Computed properties of MnPt4Cu3 (Pmmm)

This crystal was built from MnPd4Zn3 (Pmmm) by replacing Pd by Pt, then replacing Zn by Cu.

How was it computed?
We optimised the atoms and lattice with plane-wave r2SCAN, keeping the symmetry. For comparison we relaxed it with the hybrid HSE06 and PBEsol.

Computing times, on virtual CPUs of a shared AMD EPYC server
Method | k-points | One run
r2SCAN | 10×9×5 | 2.2 min on 1 CPU
PBEsol | 10×9×5 | 80 s on 1 CPU
r2SCAN (second run) | 10×9×5 | 88 s on 1 CPU
HSE06 | 8×7×4 | 70 s on 8 CPUs
PBEsol+DMFT (w2dynamics) | 10×10×4 | not given
One run is the wall time to compute the 8-atom cell from scratch, at fixed geometry with those k-points, plus any analysis of its bands, orbitals and charges, which differs between methods. DMFT's k-points and times are for primitive cells, which can have fewer atoms, and one run covers its bands and all the iterations of its loop.

r2SCAN tends to overstate a metal's moments. The formation energy's elemental references include antiferromagnetic fcc Mn. HSE06 tends to make a metal's bands too wide and its moments too large, so a GGA is often nearer to measurement. The density of states is a broadened average over interpolated bands, and can be 20% or more from the value at the Fermi level itself. Bulk MnPt4Cu3 was computed with parallel spins. At its relaxed geometry under PBEsol, the lower of two antiparallel starts ends within 15 meV per magnetic atom, so the true order is left open.

Where are the atoms?
The crystal is orthorhombic (Pmmm). Its primitive cell in POSCAR format:
MnPt4Cu3
1.0
3.6059 0 0
0 3.9064 0
0 0 7.8273
Mn Cu Pt
1 3 4
Direct
0 0 0
0 0 0.5
0 0.5 0.2543
0 0.5 0.7457
0.5 0.5 0
0.5 0.5 0.5
0.5 0 0.2518
0.5 0 0.7482

What is known of its stability?
At 0 K, PBEsol finds no imaginary vibration at the zone centre.

What does the calculation predict?
Property | r2SCAN | HSE06 | PBEsol
Formation energy (eV/atom) | −0.330 | −0.379 | −0.208
Spin moment per atom (μB) | 0.56 | 0.60 | 0.50
Volume per atom (Å³) | 13.78 | 14.00 | 13.43
Bulk modulus (GPa) | n/a | n/a | 220
Density of states at E_F (states/eV per atom) | 0.56 | 0.32 | 0.69
Shear modulus (GPa) | n/a | n/a | 80

It has no band gap in r2SCAN, and the states at the Fermi level are mainly Pt d and Cu d. It has none in HSE06 either. Dynamical mean-field theory (PBEsol+DMFT in w2dynamics; U = 6 eV and J = 0.76 eV on Mn d) describes the paramagnet at 600 K. Such results depend on U and J. The paramagnet is a metal whose carriers scatter off the localised d electrons of Mn, so no mass enhancement is given. It has unscreened d moments of up to 3.9 μB.